Relaxed structures: Ag2Tl2AsCl

A uniaxial stress strained Ag2Tl2AsCl along [001]. Positive strain is tensile. Indices refer to the conventional cell of the ordered crystal (Pmn21). The atoms and the rest of the lattice relaxed, so that the only stress is the imposed one.

Ag2Tl2AsCl (Pmn21), -2% uniaxial strain along [001], relaxed in PBE (VASP):
{"group": "Pmn2_1", "cell": {"a": 4.646, "b": 9.234, "c": 8.125}, "sites": [["Ag", "2a", 0, 0.0157, 0.9773], ["Ag", "2a", 0, 0.7375, 0.6221], ["As", "2a", 0, 0.0076, 0.6469], ["Cl", "2a", 0, 0.4746, 0.6379], ["Tl", "2a", 0, 0.2334, 0.361], ["Tl", "2a", 0, 0.7588, 0.2549]]}

Ag2Tl2AsCl (Pmn21), -1% uniaxial strain along [001], relaxed in PBE (VASP):
{"group": "Pmn2_1", "cell": {"a": 4.606, "b": 9.225, "c": 8.208}, "sites": [["Ag", "2a", 0, 0.0157, 0.9781], ["Ag", "2a", 0, 0.7403, 0.6202], ["As", "2a", 0, 0.0101, 0.6501], ["Cl", "2a", 0, 0.4768, 0.6341], ["Tl", "2a", 0, 0.2329, 0.3619], ["Tl", "2a", 0, 0.7557, 0.2557]]}

Ag2Tl2AsCl (Pmn21), +1% uniaxial strain along [001], relaxed in PBE (VASP):
{"group": "Pmn2_1", "cell": {"a": 4.509, "b": 9.219, "c": 8.374}, "sites": [["Ag", "2a", 0, 0.0166, 0.9817], ["Ag", "2a", 0, 0.7475, 0.6162], ["As", "2a", 0, 0.0158, 0.6601], ["Cl", "2a", 0, 0.4834, 0.6217], ["Tl", "2a", 0, 0.2277, 0.364], ["Tl", "2a", 0, 0.7447, 0.2563]]}

Ag2Tl2AsCl (Pmn21), +2% uniaxial strain along [001], relaxed in PBE (VASP):
{"group": "Pmn2_1", "cell": {"a": 4.466, "b": 9.213, "c": 8.457}, "sites": [["Ag", "2a", 0, 0.0168, 0.984], ["Ag", "2a", 0, 0.7515, 0.6143], ["As", "2a", 0, 0.0189, 0.6649], ["Cl", "2a", 0, 0.487, 0.6155], ["Tl", "2a", 0, 0.2251, 0.3649], ["Tl", "2a", 0, 0.7389, 0.2563]]}

Ag2Tl2AsCl (Pmn21), +2% uniaxial strain along [001], other dimensions held, relaxed in PBE (VASP):
{"group": "Pmn2_1", "cell": {"a": 4.577, "b": 9.208, "c": 8.457}, "sites": [["Ag", "2a", 0, 0.0143, 0.9771], ["Ag", "2a", 0, 0.7412, 0.6187], ["As", "2a", 0, 0.0108, 0.6543], ["Cl", "2a", 0, 0.477, 0.6274], ["Tl", "2a", 0, 0.2292, 0.3628], ["Tl", "2a", 0, 0.7555, 0.2597]]}
